SrCaHf2O6 (Imm2)

SrCaHf2O6 was built from SrCaZr2O6 (Imm2; itself made from SrRuO3 by substitution) by replacing Zr by Hf.

We optimised the atoms and lattice with plane-wave r2SCAN in VASP, keeping the symmetry. We then ran G0W0@PBE (VASP) on the result. For comparison we relaxed it with LDA (ABINIT) and the machine-learned potential SevenNet-l3i5.

Computing times, on virtual CPUs of a shared server
Method | k-points | One run
r2SCAN (VASP) | 6×6×6 | not given
r2SCAN (GPAW) | 6×6×6 | 13 min on 8 CPUs
LDA (ABINIT) | 6×6×6 | not given
TASK (GPAW) | 6×6×6 | 9.7 min on 6 CPUs
HSE06@PBE (GPAW) | 3×3×3 | 2.5 min on 4 CPUs
G0W0@PBE (VASP) | 3×3×3 | not given
SevenNet-l3i5 | n/a | under 1 s on 1 CPU
One run is the wall time to compute the 10-atom cell from scratch, at fixed geometry with those k-points, plus any analysis of its bands, orbitals and charges, which differs between methods.

The G0W0@PBE gap is rough, as its k-mesh is coarse.

Property | Method and value
Band gap (eV) | r2SCAN gives 4.72, G0W0@PBE gives 5.87, LDA gives 4.12
Formation energy (eV/atom) | r2SCAN gives −3.730, LDA gives −3.800, SevenNet-l3i5 gives −3.385
Volume per atom (Å³) | r2SCAN gives 13.19, LDA gives 12.57, SevenNet-l3i5 gives 13.50
Bulk modulus (GPa) | SevenNet-l3i5 gives 159
Harmonic-mean electron mass (m_e) | r2SCAN gives 0.659
Shear modulus (GPa) | SevenNet-l3i5 gives 86
Debye temperature from elasticity (K) | SevenNet-l3i5 gives 484
Highest TO phonon at Γ (cm⁻¹) | SevenNet-l3i5 gives 785

In r2SCAN the valence edge is mainly O p; the conduction edge is mainly Hf d.

At 0 K, local-orbital PBE+U in the program SIESTA finds no imaginary vibration at the zone centre, though SevenNet-l3i5 finds it unstable, with imaginary vibration in a supercell of 80 atoms (down to 84i cm⁻¹).

The crystal is orthorhombic, Imm2 (No. 44), with a = 5.744 Å, b = 8.028 Å, c = 5.721 Å. Its sites are O 8e (0.242, 0.199, 0.241), 2a (0, 0, 0.604), 2b (0, 1/2, 0.420); Ca 2a (0, 0, 0.022); Sr 2b (1/2, 0, 0.491); Hf 4d (0, 0.250, 0.501). Sr has 5 O at 2.45 to 2.61 Å; Ca has 5 O at 2.39 to 2.46 Å; Hf has 6 O at 2.06 to 2.09 Å.